Relaxed structures: CdSn2As2

Films of CdSn2As2 with (11-20) faces were cut to different thicknesses. Each has the bulk's composition, and bare surfaces. The in-plane lattice was held at the bulk's, and all atoms relaxed.

CdSn2As2 (R-3m), relaxed in PBEsol (GPAW):
{"group": "R-3m", "cell": {"a": 4.029, "c": 25.447}, "sites": [["As", "6c", 0, 0, 0.3991], ["Cd", "3a", 0, 0, 0], ["Sn", "6c", 0, 0, 0.2097]]}

The (11-20) surface of CdSn2As2 (R-3m), 4.0 Å film, relaxed in r2SCAN (VASP):
10
Lattice="8.9477 0.018 0 -1.8585 6.7874 0 0 0 15.0177" pbc="T T F"
As 6.837 0.733 6.436
As 0.253 6.072 6.436
Sn 2.834 1.897 6.675
Sn 4.256 4.908 6.675
Cd -0.929 3.394 7.18
Cd 0 0 7.838
Sn 5.185 1.515 8.343
Sn 1.904 5.291 8.343
As 1.182 2.679 8.582
As 5.907 4.127 8.582

The (11-20) surface of CdSn2As2 (R-3m), 4.0 Å film, relaxed in PBEsol (GPAW):
10
Lattice="8.7962 -0.003 0 -1.8429 6.7303 0 0 0 15.0177" pbc="T T F"
As 6.723 0.751 6.469
As 0.231 5.976 6.469
Sn 2.8 1.876 6.618
Sn 4.153 4.851 6.618
Cd -0.921 3.365 7.115
Cd 0 0 7.902
Sn 5.075 1.486 8.4
Sn 1.879 5.242 8.4
As 1.152 2.611 8.549
As 5.801 4.117 8.549

The (11-20) surface of CdSn2As2 (R-3m), 6.1 Å film, relaxed in r2SCAN (VASP):
15
Lattice="8.9477 0.018 0 -1.8585 6.7874 0 0 0 17.0355" pbc="T T F"
As 7.073 0.859 6.551
Sn 2.915 1.612 6.613
Sn 4.174 5.193 6.613
As 0.016 5.946 6.551
Cd -0.929 3.394 6.84
Cd 0 0 8.518
Sn 5.376 1.453 8.518
As 1.282 2.711 8.518
As 5.807 4.094 8.518
Sn 1.713 5.352 8.518
Cd -0.929 3.394 10.195
Sn 2.915 1.612 10.423
Sn 4.174 5.193 10.423
As 7.073 0.859 10.485
As 0.016 5.946 10.485

The (11-20) surface of CdSn2As2 (R-3m), 6.1 Å film, relaxed in PBEsol (GPAW):
15
Lattice="8.7962 -0.003 0 -1.8429 6.7303 0 0 0 17.0355" pbc="T T F"
As 7.018 0.779 6.524
As -0.065 5.948 6.524
Sn 2.965 1.646 6.664
Sn 3.988 5.081 6.664
Cd -0.921 3.365 6.814
Cd 0 0 8.518
Sn 5.371 1.375 8.518
As 1.248 2.679 8.518
As 5.705 4.049 8.518
Sn 1.582 5.353 8.518
Cd -0.921 3.365 10.221
Sn 2.965 1.646 10.372
Sn 3.988 5.081 10.372
As 7.018 0.779 10.511
As -0.065 5.948 10.511

The (11-20) surface of CdSn2As2 (R-3m), 8.1 Å film, relaxed in r2SCAN (VASP):
20
Lattice="8.9477 0.018 0 -1.8585 6.7874 0 0 0 19.0532" pbc="T T F"
As 7.051 0.891 6.409
As 0.039 5.914 6.409
Sn 2.83 1.754 6.59
Sn 4.259 5.051 6.59
Cd -0.929 3.394 6.911
Cd 0 0 8.145
Sn 5.288 1.466 8.286
Sn 1.801 5.339 8.286
As 1.234 2.683 8.608
As 5.856 4.123 8.608
As 6.785 0.729 10.445
As 0.304 6.076 10.445
Sn 2.73 1.945 10.767
Sn 4.359 4.86 10.767
Cd -0.929 3.394 10.909
Cd 0 0 12.142
Sn 5.188 1.657 12.463
Sn 1.901 5.148 12.463
As 0.968 2.52 12.644
As 6.121 4.285 12.644

The (11-20) surface of CdSn2As2 (R-3m), 8.1 Å film, relaxed in PBEsol (GPAW):
20
Lattice="8.7962 -0.003 0 -1.8429 6.7303 0 0 0 19.0532" pbc="T T F"
As 6.964 0.821 6.447
As -0.01 5.907 6.447
Sn 2.735 1.814 6.642
Sn 4.218 4.913 6.642
Cd -0.921 3.365 6.806
Cd 0 0 8.269
Sn 5.177 1.414 8.297
Sn 1.776 5.313 8.297
As 1.111 2.684 8.654
As 5.843 4.043 8.654
As 6.764 0.678 10.399
As 0.189 6.049 10.399
Sn 2.697 1.948 10.756
Cd -0.921 3.365 10.785
Sn 4.256 4.779 10.756
Cd 0 0 12.247
Sn 5.14 1.548 12.412
Sn 1.814 5.179 12.412
As 0.911 2.541 12.606
As 6.042 4.186 12.606
